Relaxed structures: Mg2Cu

One point defect at a time was put into Mg2Cu: Mg vacancy (site 1 of 2); Cu-on-Mg antisite (site 2 of 2). The perfect cell has 36 atoms. Its lattice was held, and the atoms relaxed.

A neutral Mg vacancy (site 1 of 2) in Mg2Cu (Fddd), 36-atom cell, relaxed in r2SCAN (VASP):
35
Lattice="0 -8.9488 0 7.8052 4.4744 0 0 4.4744 9.1064" pbc="T T T"
Mg 5.218 -2.996 0.002
Mg 7.791 -1.478 0.002
Mg 0.022 0.029 1.524
Mg 5.181 -0.029 1.524
Cu 1.255 -2.246 2.232
Cu 3.949 2.246 2.232
Cu 5.233 -4.516 2.291
Cu 6.504 -2.237 2.252
Cu 2.602 0 2.306
Cu 7.775 0.042 2.291
Mg 1.384 -6.576 2.932
Mg 3.819 -2.373 2.932
Mg 6.504 2.237 3.046
Mg 6.492 -0.753 4.55
Mg 6.516 5.227 4.55
Mg 1.287 -3.716 4.572
Mg 1.306 -0.759 4.554
Mg 3.898 0.759 4.554
Mg 3.916 3.716 4.572
Mg 3.88 -2.21 6.056
Mg 1.324 2.21 6.056
Mg 6.504 2.237 6.09
Cu 0.028 0.001 6.819
Cu 5.176 -0.001 6.819
Cu 2.602 4.474 6.802
Cu 6.504 6.712 6.83
Cu 1.311 -2.217 6.886
Cu 3.893 2.217 6.886
Mg 0.003 -4.484 7.569
Mg 5.2 4.484 7.569
Mg 2.602 0 7.814
Mg 2.585 3.003 9.1
Mg 2.619 5.946 9.1
Mg 7.785 5.967 9.094
Mg 5.224 7.456 9.094

A neutral Mg vacancy (site 1 of 2) in Mg2Cu (Fddd), 36-atom cell, relaxed in PBEsol (VASP):
35
Lattice="0 -8.9195 0 7.8201 4.4598 0 0 4.4598 9.0933" pbc="T T T"
Mg 5.224 -2.984 0.004
Mg 7.809 -1.475 0.004
Mg 0.025 0.03 1.529
Mg 5.188 -0.03 1.529
Cu 1.253 -2.238 2.231
Cu 3.961 2.238 2.231
Cu 5.254 -4.501 2.291
Cu 6.517 -2.23 2.25
Cu 2.607 0 2.304
Cu 7.78 0.042 2.291
Mg 1.397 -6.539 2.91
Mg 3.816 -2.381 2.91
Mg 6.517 2.23 3.043
Mg 1.309 -0.752 4.549
Mg 6.504 -0.749 4.545
Mg 3.904 0.752 4.549
Mg 6.53 5.209 4.545
Mg 1.292 -3.708 4.559
Mg 3.921 3.708 4.559
Mg 3.886 -2.201 6.046
Mg 1.327 2.201 6.046
Mg 6.517 2.23 6.087
Cu 0.026 0.001 6.809
Cu 5.188 -0.001 6.809
Cu 2.607 4.46 6.79
Cu 6.517 6.69 6.822
Cu 1.313 -2.21 6.872
Cu 3.9 2.21 6.872
Mg 0.004 -4.47 7.558
Mg 5.209 4.47 7.558
Mg 2.607 0 7.811
Mg 2.59 2.988 9.089
Mg 2.624 5.931 9.089
Mg 7.801 5.948 9.083
Mg 5.232 7.431 9.083

A neutral Cu-on-Mg antisite (site 2 of 2) in Mg2Cu (Fddd), 36-atom cell, relaxed in r2SCAN (VASP):
36
Lattice="0 -8.9488 0 7.8052 4.4744 0 0 4.4744 9.1064" pbc="T T T"
Mg 0.01 -5.952 0.006
Mg 5.203 -5.955 0
Mg 0.002 -2.999 0.003
Mg 5.203 -2.982 0
Mg 2.619 -4.478 1.514
Mg 0.014 -0.01 1.536
Mg 5.233 -0.003 1.534
Cu 0.067 -4.454 2.349
Cu 5.208 -4.475 2.313
Cu 1.315 -2.274 2.278
Cu 6.528 -2.228 2.275
Cu 2.615 -0.014 2.317
Cu 3.914 2.233 2.252
Mg 3.904 -2.244 3.043
Mg 1.316 2.237 3.037
Mg 6.522 2.233 3.044
Mg 3.919 0.755 4.547
Mg 3.723 3.804 4.502
Cu 1.301 -3.661 4.553
Mg 1.301 -0.885 4.553
Mg 6.684 -0.67 4.604
Mg 6.488 5.229 4.559
Mg 3.885 -2.241 6.063
Mg 1.286 2.237 6.07
Mg 6.503 2.231 6.064
Cu 1.287 -2.274 6.829
Cu 5.199 -0.001 6.793
Cu 3.878 2.246 6.832
Cu 2.535 4.495 6.757
Cu 7.792 4.461 6.79
Cu 6.493 6.708 6.854
Mg 2.588 -0.01 7.571
Mg 7.788 -0.004 7.592
Mg 5.174 4.471 7.573
Mg 2.592 2.997 9.1
Mg 2.6 5.95 9.104

A neutral Cu-on-Mg antisite (site 2 of 2) in Mg2Cu (Fddd), 36-atom cell, relaxed in PBEsol (VASP):
36
Lattice="0 -8.9195 0 7.8201 4.4598 0 0 4.4598 9.0933" pbc="T T T"
Mg 0.012 -5.937 0.007
Mg 5.213 -5.936 0
Mg 0.001 -2.986 0.009
Mg 5.213 -2.966 0
Mg 2.623 -4.463 1.517
Mg 0.016 -0.011 1.537
Mg 5.243 -0.004 1.535
Cu 3.922 2.227 2.245
Cu 5.222 -4.458 2.307
Cu 1.321 -2.269 2.284
Cu 6.543 -2.22 2.273
Cu 2.619 -0.013 2.308
Cu 0.066 -4.441 2.35
Mg 3.912 -2.235 3.038
Mg 1.32 2.231 3.032
Mg 6.535 2.226 3.039
Cu 1.303 -3.659 4.547
Mg 1.303 -0.88 4.547
Mg 3.929 0.749 4.537
Mg 3.725 3.795 4.49
Mg 6.701 -0.664 4.603
Mg 6.498 5.209 4.556
Mg 3.892 -2.233 6.055
Mg 1.287 2.231 6.061
Mg 6.514 2.225 6.056
Cu 2.54 4.478 6.743
Cu 1.286 -2.269 6.809
Cu 5.205 0.002 6.786
Cu 3.884 2.24 6.82
Cu 7.808 4.447 6.785
Cu 6.505 6.687 6.849
Mg 2.591 -0.011 7.556
Mg 7.804 -0.003 7.576
Mg 5.184 4.456 7.558
Mg 2.595 2.982 9.087
Mg 2.606 5.934 9.084
